Relaxed structures: EuMg2H6

One point defect at a time was put into EuMg2H6: H vacancy (14-fold site); Eu-on-Mg antisite. The perfect cell has 36 atoms. Its lattice was held, and the atoms relaxed.

EuMg2H6 (P4/mmm), spin-polarized, relaxed in r2SCANh:
{"group": "P4/mmm", "cell": {"a": 3.741, "c": 7.956}, "sites": [["Eu", "1a", 0, 0, 0], ["H", "1c", 0.5, 0.5, 0], ["H", "1d", 0.5, 0.5, 0.5], ["H", "4i", 0, 0.5, 0.2099], ["Mg", "2h", 0.5, 0.5, 0.2736]]}

A neutral H vacancy (14-fold site) in EuMg2H6 (P4/mmm), 36-atom cell, spin-polarized, relaxed in PBEsol:
{"group": "I4/mmm", "cell": {"a": 7.34, "c": 15.947}, "sites": [["Eu", "8h", 0.2462, 0.2462, 0], ["H", "2a", 0, 0, 0], ["H", "4c", 0, 0.5, 0], ["H", "4d", 0, 0.5, 0.25], ["H", "4e", 0, 0, 0.2506], ["H", "16n", 0, 0.2477, 0.4034], ["H", "16n", 0, 0.2495, 0.1005], ["Mg", "4e", 0, 0, 0.1376], ["Mg", "4e", 0, 0, 0.3633], ["Mg", "8g", 0, 0.5, 0.1363]]}

A neutral H vacancy (14-fold site) in EuMg2H6 (P4/mmm), 36-atom cell, spin-polarized, relaxed in r2SCAN:
{"group": "I4/mmm", "cell": {"a": 7.45, "c": 15.924}, "sites": [["Eu", "8h", 0.2469, 0.2469, 0], ["H", "2a", 0, 0, 0], ["H", "4c", 0, 0.5, 0], ["H", "4d", 0, 0.5, 0.25], ["H", "4e", 0, 0, 0.2498], ["H", "16n", 0, 0.2475, 0.3988], ["H", "16n", 0, 0.2499, 0.1046], ["Mg", "4e", 0, 0, 0.1372], ["Mg", "4e", 0, 0, 0.3617], ["Mg", "8g", 0, 0.5, 0.1365]]}

A neutral Eu-on-Mg antisite in EuMg2H6 (P4/mmm), 36-atom cell, spin-polarized, relaxed in PBEsol (doubtful: the result may have an error that comes from the set-up or the analysis):
36
Lattice="7.3402 0 0 0 -7.3402 0 -3.6701 3.6701 -7.9734" pbc="T T T"
H 1.854 1.877 -7.955
H -1.801 -1.78 -7.888
H 0.162 -1.826 -6.541
H -1.842 0.181 -6.535
H 1.862 -3.657 -6.395
H -1.799 -3.634 -6.399
H 3.69 -1.785 -6.392
H 1.851 0.033 -6.406
H 0.017 1.868 -6.403
H 3.668 1.879 -6.397
Mg 1.898 -1.818 -5.828
Mg -1.833 1.917 -5.824
Mg 1.844 1.86 -5.798
Eu -1.663 -1.649 -5.402
H 1.842 -5.488 -3.994
H 1.426 -1.773 -4.031
H -1.791 1.44 -4.029
H 4.881 -2.503 -3.602
Mg 1.851 -5.473 -2.189
Mg 5.52 -5.494 -2.213
Mg 1.825 -1.804 -2.212
Mg 5.441 -1.892 -2.015
H 0.018 -5.476 -1.622
H 3.689 -5.476 -1.614
H 1.847 -3.636 -1.616
H -0.019 -1.824 -1.613
H 1.846 0.034 -1.621
H 5.504 -0.005 -1.623
H 5.526 -3.721 -1.479
H 3.607 -1.799 -1.498
Eu 0.008 -7.316 -0.013
Eu 3.683 -7.323 -0.016
H 5.589 -5.521 -0.035
Eu 0.005 -3.646 -0.012
Eu 3.671 -3.649 -0.01
H 1.815 -1.743 -0.037

A neutral Eu-on-Mg antisite in EuMg2H6 (P4/mmm), 36-atom cell, spin-polarized, relaxed in r2SCAN (doubtful: the result may have an error that comes from the set-up or the analysis):
36
Lattice="7.4496 0 0 0 -7.4496 0 -3.7248 3.7248 -7.9622" pbc="T T T"
Eu -0.029 -0.011 -7.96
H -1.807 -1.788 -7.932
H 1.942 1.963 -7.945
H -1.84 -3.735 -6.402
H 0.162 -1.85 -6.407
H 3.699 -1.826 -6.4
H 1.882 0.032 -6.372
H -1.865 0.179 -6.403
H 0.017 1.898 -6.37
H 1.885 -3.714 -6.289
H 3.721 1.902 -6.292
Mg 1.923 -1.846 -5.83
Mg -1.86 1.94 -5.828
Mg 1.869 1.884 -5.796
Eu -1.763 -1.748 -5.373
H 1.753 -1.759 -4.011
H -1.775 1.766 -4.01
H 1.818 1.828 -3.998
H 4.939 -2.526 -3.526
Mg 1.87 -5.565 -2.2
Mg 5.598 -5.556 -2.187
Mg 1.877 -1.837 -2.187
Mg 5.504 -1.935 -1.962
H -0.028 -1.873 -1.762
H 5.563 -0.016 -1.769
H 0.014 -5.561 -1.663
H 3.734 -5.555 -1.704
H 1.88 -3.701 -1.706
H 1.873 0.028 -1.662
H 5.602 -3.774 -1.455
H 3.663 -1.833 -1.466
H 5.591 -5.694 -0.051
H 1.748 -1.847 -0.051
Eu 3.755 -7.403 -0.019
Eu 0.034 -3.682 -0.017
Eu -0.003 0.012 -0.035

A neutral Eu-on-Mg antisite in EuMg2H6 (P4/mmm), 36-atom cell, spin-polarized, relaxed in r2SCANh (doubtful: the result may have an error that comes from the set-up or the analysis):
36
Lattice="7.481 0 0 0 -7.481 0 -3.7405 3.7405 -7.9564" pbc="T T T"
H -1.832 -1.812 -7.936
H 1.919 1.943 -7.935
H -1.842 -3.745 -6.353
H 0.176 -1.86 -6.415
H -1.875 0.194 -6.408
H 1.897 -3.731 -6.282
H 3.72 -1.827 -6.348
H 1.888 0.032 -6.331
H 0.016 1.905 -6.327
H 3.736 1.913 -6.285
Mg 1.934 -1.858 -5.832
Mg 1.88 1.895 -5.794
Mg -1.873 1.952 -5.828
Eu -1.74 -1.725 -5.348
H 1.703 -1.789 -4.011
H -1.806 1.72 -4.009
H 1.852 1.862 -3.996
H 4.976 -2.532 -3.521
Mg 1.88 -5.586 -2.198
Mg 5.622 -5.588 -2.182
Mg 1.875 -1.845 -2.183
Mg 5.525 -1.947 -1.952
H -0.036 -1.88 -1.761
H 5.587 -0.023 -1.772
H 0.015 -5.585 -1.701
H 3.752 -5.58 -1.709
H 1.885 -3.714 -1.711
H 1.88 0.03 -1.699
H 5.628 -3.795 -1.483
H 3.673 -1.839 -1.499
H 5.647 -5.696 -0.051
H 1.779 -1.823 -0.052
Eu 0.005 -7.462 -0.03
Eu 3.759 -7.441 -0.021
Eu 0.028 -3.71 -0.017
Eu 3.719 -3.743 -0.006

A neutral Eu-on-Mg antisite in EuMg2H6 (P4/mmm), 36-atom cell, spin-polarized, relaxed in HSE06 (doubtful: the result may have an error that comes from the set-up or the analysis):
36
Lattice="7.517 0 0 0 -7.517 0 -3.7585 3.7585 -7.9629" pbc="T T T"
H -1.84 -1.823 -7.943
H 1.934 1.952 -7.939
H -1.858 -3.774 -6.377
H 0.169 -1.868 -6.395
H 3.727 -1.843 -6.376
H -1.883 0.186 -6.394
H 1.904 -3.75 -6.285
H 1.898 0.031 -6.333
H 0.017 1.913 -6.332
H 3.752 1.92 -6.287
Mg 1.941 -1.869 -5.841
Mg 1.889 1.904 -5.798
Mg -1.883 1.957 -5.839
Eu -1.777 -1.761 -5.355
H 1.779 -1.8 -4.012
H -1.816 1.789 -4.012
H 1.856 1.869 -3.998
H 4.999 -2.529 -3.506
Mg 1.889 -5.613 -2.196
Mg 5.646 -5.608 -2.181
Mg 1.893 -1.857 -2.181
Mg 5.556 -1.95 -1.945
H -0.031 -1.889 -1.778
H 5.614 -0.018 -1.783
H 0.013 -5.612 -1.703
H 3.768 -5.608 -1.715
H 1.895 -3.735 -1.716
H 1.889 0.028 -1.702
H 5.654 -3.811 -1.482
H 3.693 -1.848 -1.491
H 5.658 -5.725 -0.053
H 1.782 -1.845 -0.053
Eu 3.777 -7.475 -0.023
Eu 3.738 -3.762 -0.004
Eu 0.029 -3.726 -0.021
Eu 0.001 0.016 -0.04
